Relaxed structures: Cd2SO

Biaxial strain was applied to Cd2SO in the (110) plane. Positive strain is tensile. Indices refer to the conventional cell of the ordered crystal (P4/mmm). On the cubic axes of the simpler crystal in which S and O aren't told apart, (110) is of the type {100}. The atoms and the rest of the lattice relaxed, so that the only stress is the imposed one.

Cd2SO (P4/mmm), relaxed in r2SCAN (our DFT code):
{"group": "P4/mmm", "cell": {"a": 3.65, "c": 5.034}, "sites": [["Cd", "1a", 0, 0, 0], ["Cd", "1d", 0.5, 0.5, 0.5], ["O", "1c", 0.5, 0.5, 0], ["S", "1b", 0, 0, 0.5]]}

Cd2SO (P4/mmm), relaxed in PBE (VASP):
{"group": "P4/mmm", "cell": {"a": 3.693, "c": 5.105}, "sites": [["Cd", "1a", 0, 0, 0], ["Cd", "1d", 0.5, 0.5, 0.5], ["O", "1c", 0.5, 0.5, 0], ["S", "1b", 0, 0, 0.5]]}

Cd2SO (P4/mmm), -1% biaxial strain in the (110) plane, relaxed in r2SCAN (our DFT code):
{"group": "Cmmm", "cell": {"a": 5.11, "b": 5.211, "c": 4.984}, "sites": [["Cd", "2a", 0, 0, 0], ["Cd", "2c", 0, 0.5, 0.5], ["O", "2b", 0, 0.5, 0], ["S", "2d", 0, 0, 0.5]]}

Cd2SO (P4/mmm), -1% biaxial strain in the (110) plane, relaxed in PBEsol (our DFT code):
{"group": "Cmmm", "cell": {"a": 5.072, "b": 5.17, "c": 4.951}, "sites": [["Cd", "2a", 0, 0, 0], ["Cd", "2c", 0, 0.5, 0.5], ["O", "2b", 0, 0.5, 0], ["S", "2d", 0, 0, 0.5]]}

Cd2SO (P4/mmm), -1% biaxial strain in the (110) plane, relaxed in PBE (SIESTA):
{"group": "Cmmm", "cell": {"a": 5.156, "b": 5.253, "c": 5.052}, "sites": [["Cd", "2a", 0, 0, 0], ["Cd", "2c", 0, 0.5, 0.5], ["O", "2b", 0, 0.5, 0], ["S", "2d", 0, 0, 0.5]]}

Cd2SO (P4/mmm), -0.5% biaxial strain in the (110) plane, relaxed in r2SCAN (our DFT code):
{"group": "Cmmm", "cell": {"a": 5.136, "b": 5.186, "c": 5.009}, "sites": [["Cd", "2a", 0, 0, 0], ["Cd", "2c", 0, 0.5, 0.5], ["O", "2b", 0, 0.5, 0], ["S", "2d", 0, 0, 0.5]]}

Cd2SO (P4/mmm), -0.5% biaxial strain in the (110) plane, relaxed in PBEsol (our DFT code):
{"group": "Cmmm", "cell": {"a": 5.098, "b": 5.146, "c": 4.976}, "sites": [["Cd", "2a", 0, 0, 0], ["Cd", "2c", 0, 0.5, 0.5], ["O", "2b", 0, 0.5, 0], ["S", "2d", 0, 0, 0.5]]}

Cd2SO (P4/mmm), -0.5% biaxial strain in the (110) plane, relaxed in PBE (SIESTA):
{"group": "Cmmm", "cell": {"a": 5.182, "b": 5.231, "c": 5.077}, "sites": [["Cd", "2a", 0, 0, 0], ["Cd", "2c", 0, 0.5, 0.5], ["O", "2b", 0, 0.5, 0], ["S", "2d", 0, 0, 0.5]]}

Cd2SO (P4/mmm), +0.5% biaxial strain in the (110) plane, relaxed in r2SCAN (our DFT code):
{"group": "Cmmm", "cell": {"a": 5.139, "b": 5.188, "c": 5.059}, "sites": [["Cd", "2a", 0, 0, 0], ["Cd", "2c", 0, 0.5, 0.5], ["O", "2b", 0, 0.5, 0], ["S", "2d", 0, 0, 0.5]]}

Cd2SO (P4/mmm), +0.5% biaxial strain in the (110) plane, relaxed in PBEsol (our DFT code):
{"group": "Cmmm", "cell": {"a": 5.101, "b": 5.149, "c": 5.026}, "sites": [["Cd", "2a", 0, 0, 0], ["Cd", "2c", 0, 0.5, 0.5], ["O", "2b", 0, 0.5, 0], ["S", "2d", 0, 0, 0.5]]}

Cd2SO (P4/mmm), +0.5% biaxial strain in the (110) plane, relaxed in PBE (SIESTA):
{"group": "Cmmm", "cell": {"a": 5.189, "b": 5.235, "c": 5.128}, "sites": [["Cd", "2a", 0, 0, 0], ["Cd", "2c", 0, 0.5, 0.5], ["O", "2b", 0, 0.5, 0], ["S", "2d", 0, 0, 0.5]]}

Cd2SO (P4/mmm), +1% biaxial strain in the (110) plane, relaxed in r2SCAN (our DFT code):
{"group": "Cmmm", "cell": {"a": 5.116, "b": 5.214, "c": 5.084}, "sites": [["Cd", "2a", 0, 0, 0], ["Cd", "2c", 0, 0.5, 0.5], ["O", "2b", 0, 0.5, 0], ["S", "2d", 0, 0, 0.5]]}

Cd2SO (P4/mmm), +1% biaxial strain in the (110) plane, relaxed in PBEsol (our DFT code):
{"group": "Cmmm", "cell": {"a": 5.08, "b": 5.174, "c": 5.051}, "sites": [["Cd", "2a", 0, 0, 0], ["Cd", "2c", 0, 0.5, 0.5], ["O", "2b", 0, 0.5, 0], ["S", "2d", 0, 0, 0.5]]}

Cd2SO (P4/mmm), +1% biaxial strain in the (110) plane, relaxed in PBE (VASP):
{"group": "Cmmm", "cell": {"a": 5.175, "b": 5.275, "c": 5.156}, "sites": [["Cd", "2a", 0, 0, 0], ["Cd", "2c", 0, 0.5, 0.5], ["O", "2b", 0, 0.5, 0], ["S", "2d", 0, 0, 0.5]]}

Cd2SO (P4/mmm), +1% biaxial strain in the (110) plane, other dimensions held, relaxed in r2SCAN (our DFT code):
{"group": "Cmmm", "cell": {"a": 5.162, "b": 5.214, "c": 5.084}, "sites": [["Cd", "2a", 0, 0, 0], ["Cd", "2c", 0, 0.5, 0.5], ["O", "2b", 0, 0.5, 0], ["S", "2d", 0, 0, 0.5]]}

Cd2SO (P4/mmm), +1% biaxial strain in the (110) plane, other dimensions held, relaxed in PBEsol (our DFT code):
{"group": "Cmmm", "cell": {"a": 5.123, "b": 5.174, "c": 5.051}, "sites": [["Cd", "2a", 0, 0, 0], ["Cd", "2c", 0, 0.5, 0.5], ["O", "2b", 0, 0.5, 0], ["S", "2d", 0, 0, 0.5]]}

Cd2SO (P4/mmm), +1% biaxial strain in the (110) plane, other dimensions held, relaxed in PBE (SIESTA):
{"group": "Cmmm", "cell": {"a": 5.209, "b": 5.261, "c": 5.154}, "sites": [["Cd", "2a", 0, 0, 0], ["Cd", "2c", 0, 0.5, 0.5], ["O", "2b", 0, 0.5, 0], ["S", "2d", 0, 0, 0.5]]}
